Relaxed structures: MgZn3O4

One point defect at a time was put into MgZn3O4: Mg-on-Zn antisite (site 1 of 2); Zn vacancy (site 2 of 2). The perfect cell has 32 atoms. Its lattice was held, and the atoms relaxed.

MgZn3O4 (I-42m), relaxed in PBEsol (VASP):
{"group": "I-42m", "cell": {"a": 4.559, "c": 9.117}, "sites": [["Mg", "2a", 0, 0, 0], ["O", "8i", 0.2491, 0.2491, 0.1245], ["Zn", "2b", 0, 0, 0.5], ["Zn", "4d", 0, 0.5, 0.25]]}

A neutral Mg-on-Zn antisite (site 1 of 2) in MgZn3O4 (I-42m), 32-atom cell, relaxed in PBEsol (VASP):
{"group": "I-4", "cell": {"a": 6.447, "c": 18.233}, "sites": [["Mg", "2d", 0, 0.5, 0.75], ["Mg", "8g", 0.2481, 0.7491, 0.1247], ["O", "8g", 0.0004, 0.2496, 0.3126], ["O", "8g", 0.0006, 0.2504, 0.0625], ["O", "8g", 0.0016, 0.7503, 0.5629], ["O", "8g", 0.0025, 0.2517, 0.8127], ["Zn", "2a", 0, 0, 0], ["Zn", "2b", 0, 0, 0.5], ["Zn", "2c", 0, 0.5, 0.25], ["Zn", "4e", 0, 0, 0.249], ["Zn", "4f", 0, 0.5, 0.5004], ["Zn", "8g", 0.2487, 0.7495, 0.8748]]}

A neutral Zn vacancy (site 2 of 2) in MgZn3O4 (I-42m), 32-atom cell, spin-polarized, relaxed in PBEsol (VASP):
{"group": "I-4m2", "cell": {"a": 6.447, "c": 18.233}, "sites": [["Mg", "4e", 0, 0, 0.2447], ["Mg", "4f", 0, 0.5, 0.0037], ["O", "8i", 0, 0.2128, 0.3202], ["O", "8i", 0, 0.2474, 0.0637], ["O", "8i", 0, 0.2532, 0.8141], ["O", "8i", 0, 0.2556, 0.5589], ["Zn", "2a", 0, 0, 0], ["Zn", "2b", 0, 0, 0.5], ["Zn", "2d", 0, 0.5, 0.75], ["Zn", "16j", 0.2455, 0.2496, 0.624]]}
